Relaxed structures: MgCdZn2O4

One point defect at a time was put into MgCdZn2O4: Mg vacancy; Mg-on-Zn antisite. The perfect cell has 32 atoms. Its lattice was held, and the atoms relaxed.

MgCdZn2O4 (I-42m), relaxed in BEEF-vdW (VASP):
{"group": "I-42m", "cell": {"a": 4.8, "c": 9.406}, "sites": [["Cd", "2b", 0, 0, 0.5], ["Mg", "2a", 0, 0, 0], ["O", "8i", 0.228, 0.228, 0.8676], ["Zn", "4d", 0, 0.5, 0.25]]}

MgCdZn2O4 (I-42m), relaxed in LDA (SIESTA):
{"group": "I-42m", "cell": {"a": 4.654, "c": 9.121}, "sites": [["Cd", "2b", 0, 0, 0.5], ["Mg", "2a", 0, 0, 0], ["O", "8i", 0.2309, 0.2309, 0.8658], ["Zn", "4d", 0, 0.5, 0.25]]}

A neutral Mg vacancy in MgCdZn2O4 (I-42m), 32-atom cell, spin-polarized, relaxed in r2SCAN (VASP):
{"group": "I-4m2", "cell": {"a": 6.683, "c": 18.402}, "sites": [["Cd", "4e", 0, 0, 0.2458], ["Cd", "4f", 0, 0.5, 0.0032], ["Mg", "2b", 0, 0, 0.5], ["Mg", "2c", 0, 0.5, 0.25], ["Mg", "2d", 0, 0.5, 0.75], ["O", "8i", 0, 0.2263, 0.4327], ["O", "8i", 0, 0.2545, 0.9255], ["O", "8i", 0, 0.266, 0.686], ["O", "8i", 0, 0.2756, 0.1823], ["Zn", "16j", 0.2474, 0.2478, 0.374]]}

A neutral Mg vacancy in MgCdZn2O4 (I-42m), 32-atom cell, spin-polarized, relaxed in PBEsol (VASP):
{"group": "I-4m2", "cell": {"a": 6.661, "c": 18.487}, "sites": [["Cd", "4e", 0, 0, 0.2465], ["Cd", "4f", 0, 0.5, 0.0015], ["Mg", "2b", 0, 0, 0.5], ["Mg", "2c", 0, 0.5, 0.25], ["Mg", "2d", 0, 0.5, 0.75], ["O", "8i", 0, 0.2287, 0.4326], ["O", "8i", 0, 0.2523, 0.9261], ["O", "8i", 0, 0.2652, 0.6853], ["O", "8i", 0, 0.2737, 0.1825], ["Zn", "16j", 0.249, 0.2491, 0.3748]]}

A neutral Mg vacancy in MgCdZn2O4 (I-42m), 32-atom cell, spin-polarized, relaxed in BEEF-vdW (VASP):
{"group": "I-4m2", "cell": {"a": 6.789, "c": 18.813}, "sites": [["Cd", "4e", 0, 0, 0.2459], ["Cd", "4f", 0, 0.5, 0.0028], ["Mg", "2b", 0, 0, 0.5], ["Mg", "2c", 0, 0.5, 0.25], ["Mg", "2d", 0, 0.5, 0.75], ["O", "8i", 0, 0.2263, 0.4332], ["O", "8i", 0, 0.2552, 0.9251], ["O", "8i", 0, 0.2664, 0.6866], ["O", "8i", 0, 0.2758, 0.1831], ["Zn", "16j", 0.2468, 0.248, 0.3739]]}

A neutral Mg vacancy in MgCdZn2O4 (I-42m), 32-atom cell, spin-polarized, relaxed in LDA (SIESTA):
{"group": "I-4m2", "cell": {"a": 6.582, "c": 18.242}, "sites": [["Cd", "4e", 0, 0, 0.2499], ["Cd", "4f", 0, 0.5, 0.0001], ["Mg", "2b", 0, 0, 0.5], ["Mg", "2c", 0, 0.5, 0.25], ["Mg", "2d", 0, 0.5, 0.75], ["O", "8i", 0, 0.2315, 0.4323], ["O", "8i", 0, 0.2404, 0.9304], ["O", "8i", 0, 0.2676, 0.6827], ["O", "8i", 0, 0.2694, 0.1829], ["Zn", "16j", 0.2478, 0.2478, 0.1237]]}

A neutral Mg-on-Zn antisite in MgCdZn2O4 (I-42m), 32-atom cell, relaxed in r2SCAN (VASP):
{"group": "I-4", "cell": {"a": 6.683, "c": 18.402}, "sites": [["Cd", "8g", 0.2496, 0.7497, 0.125], ["Mg", "2d", 0, 0.5, 0.75], ["Mg", "8g", 0.2492, 0.75, 0.375], ["O", "8g", 0.0214, 0.7497, 0.4418], ["O", "8g", 0.0216, 0.2524, 0.6917], ["O", "8g", 0.0219, 0.7503, 0.9416], ["O", "8g", 0.0219, 0.2495, 0.1919], ["Zn", "2a", 0, 0, 0], ["Zn", "2b", 0, 0, 0.5], ["Zn", "2c", 0, 0.5, 0.25], ["Zn", "4e", 0, 0, 0.2513], ["Zn", "4f", 0, 0.5, 0.5004]]}

A neutral Mg-on-Zn antisite in MgCdZn2O4 (I-42m), 32-atom cell, relaxed in PBEsol (VASP):
{"group": "I-4", "cell": {"a": 6.661, "c": 18.487}, "sites": [["Cd", "8g", 0.2499, 0.7499, 0.625], ["Mg", "2d", 0, 0.5, 0.75], ["Mg", "8g", 0.2485, 0.7497, 0.3752], ["O", "8g", 0.0195, 0.7496, 0.442], ["O", "8g", 0.0205, 0.2496, 0.1919], ["O", "8g", 0.0209, 0.2515, 0.6916], ["O", "8g", 0.021, 0.7503, 0.9416], ["Zn", "2a", 0, 0, 0], ["Zn", "2b", 0, 0, 0.5], ["Zn", "2c", 0, 0.5, 0.25], ["Zn", "4e", 0, 0, 0.251], ["Zn", "4f", 0, 0.5, 0.5004]]}

A neutral Mg-on-Zn antisite in MgCdZn2O4 (I-42m), 32-atom cell, relaxed in BEEF-vdW (VASP):
{"group": "I-4", "cell": {"a": 6.789, "c": 18.813}, "sites": [["Cd", "8g", 0.2494, 0.2504, 0.8748], ["Mg", "2d", 0, 0.5, 0.75], ["Mg", "8g", 0.249, 0.7503, 0.3749], ["O", "8g", 0.0211, 0.7501, 0.4411], ["O", "8g", 0.022, 0.2496, 0.1913], ["O", "8g", 0.0224, 0.2534, 0.6917], ["O", "8g", 0.0227, 0.7499, 0.9412], ["Zn", "2a", 0, 0, 0], ["Zn", "2b", 0, 0, 0.5], ["Zn", "2c", 0, 0.5, 0.25], ["Zn", "4e", 0, 0, 0.2511], ["Zn", "4f", 0, 0.5, 0]]}

A neutral Mg-on-Zn antisite in MgCdZn2O4 (I-42m), 32-atom cell, relaxed in LDA (SIESTA):
{"group": "I-4", "cell": {"a": 6.582, "c": 18.242}, "sites": [["Cd", "8g", 0.2493, 0.75, 0.1248], ["Mg", "2d", 0, 0.5, 0.75], ["Mg", "8g", 0.2476, 0.7492, 0.3754], ["O", "8g", 0.0179, 0.7491, 0.4427], ["O", "8g", 0.0193, 0.2497, 0.1923], ["O", "8g", 0.0194, 0.25, 0.6913], ["O", "8g", 0.02, 0.7506, 0.9419], ["Zn", "2a", 0, 0, 0], ["Zn", "2b", 0, 0, 0.5], ["Zn", "2c", 0, 0.5, 0.25], ["Zn", "4e", 0, 0, 0.2509], ["Zn", "4f", 0, 0.5, 0.5009]]}
